Relaxed structures: RuAl

One point defect at a time was put into RuAl: Ru-on-Al antisite; Ru vacancy; Al-on-Ru antisite. The perfect cell has 32 atoms. Its lattice was held, and the atoms relaxed.

A neutral Ru-on-Al antisite in RuAl (Pm-3m), 32-atom cell, relaxed in r2SCAN (VASP):
{"group": "Fm-3m", "cell": {"a": 11.93}, "sites": [["Al", "4b", 0, 0, 0.5], ["Al", "8c", 0.25, 0.25, 0.25], ["Al", "24d", 0, 0.25, 0.25], ["Al", "24e", 0, 0, 0.2514], ["Ru", "4a", 0, 0, 0], ["Ru", "32f", 0.1248, 0.1248, 0.1248], ["Ru", "32f", 0.1259, 0.1259, 0.3741]]}

A neutral Ru-on-Al antisite in RuAl (Pm-3m), 32-atom cell, relaxed in PBE (Quantum ESPRESSO):
{"group": "Fm-3m", "cell": {"a": 12.012}, "sites": [["Al", "4b", 0, 0, 0.5], ["Al", "8c", 0.25, 0.25, 0.25], ["Al", "24d", 0, 0.25, 0.25], ["Al", "24e", 0, 0, 0.2509], ["Ru", "4a", 0, 0, 0], ["Ru", "32f", 0.125, 0.125, 0.125], ["Ru", "32f", 0.1258, 0.1258, 0.3742]]}
